Crystal record: Cd2HgZn3Te6 (P3m1)

This crystal was built from Cd2HgZn3Se6 (P3m1; itself made from CdSe by substitution) by replacing Se by Te.

Method
The geometry is from PBEsol (VASP, 450 eV cutoff) under symmetry constraints. Single-point runs followed with the hybrid HSE06@PBE (GPAW). Values from the machine-learned potential MACE-MPA-0+D3(BJ) follow a separate relaxation.

Computing times, on virtual CPUs of a shared server
Method | k-points | One run
PBEsol (VASP) | 6×6×1 | not given
GLLB-SC (GPAW) | 6×6×1 | 1.8 min on 2 CPUs
HSE06@PBE (GPAW) | 4×4×1 | 2.4 min on 4 CPUs
MACE-MPA-0+D3(BJ) | n/a | 1.2 s on 1 CPU
One run is the wall time to compute the 12-atom cell from scratch, at fixed geometry with those k-points, plus any analysis of its bands, orbitals and charges, which differs between methods.

Spin-orbit coupling is left out of the properties listed below, though the crystal holds Hg and Te.

Properties
Property | Method and value
Band gap (eV) | PBEsol gives 0.34, HSE06@PBE gives 1.17
Formation energy (eV/atom) | PBEsol gives −0.321, MACE-MPA-0+D3(BJ) gives −0.308
Volume per atom (Å³) | PBEsol gives 31.11, MACE-MPA-0+D3(BJ) gives 31.81
Bulk modulus (GPa) | MACE-MPA-0+D3(BJ) gives 46
Harmonic-mean electron mass (m_e) | PBEsol gives 0.044

In PBEsol the gap is direct; the valence edge is mainly Te p; the conduction edge is mainly Te s and Zn s.

Stability
At 0 K, MACE-MPA-0+D3(BJ) finds no imaginary vibration in a supercell of 48 atoms.

Structure
The crystal is trigonal (P3m1). Its primitive cell in extended XYZ format, in Å:
12
Lattice="4.4279 0 0 -2.2139 3.8347 0 0 0 21.985" pbc="T T T"
Zn 2.214 1.278 3.864
Zn 0 2.556 7.327
Zn 2.214 1.278 10.776
Te 2.214 1.278 6.507
Te 0 2.556 3.051
Te 2.214 1.278 13.409
Te 0 2.556 9.969
Te 2.214 1.278 21.154
Te 0 2.556 17.289
Cd 2.214 1.278 18.358
Cd 0 2.556 0.248
Hg 0 2.556 14.5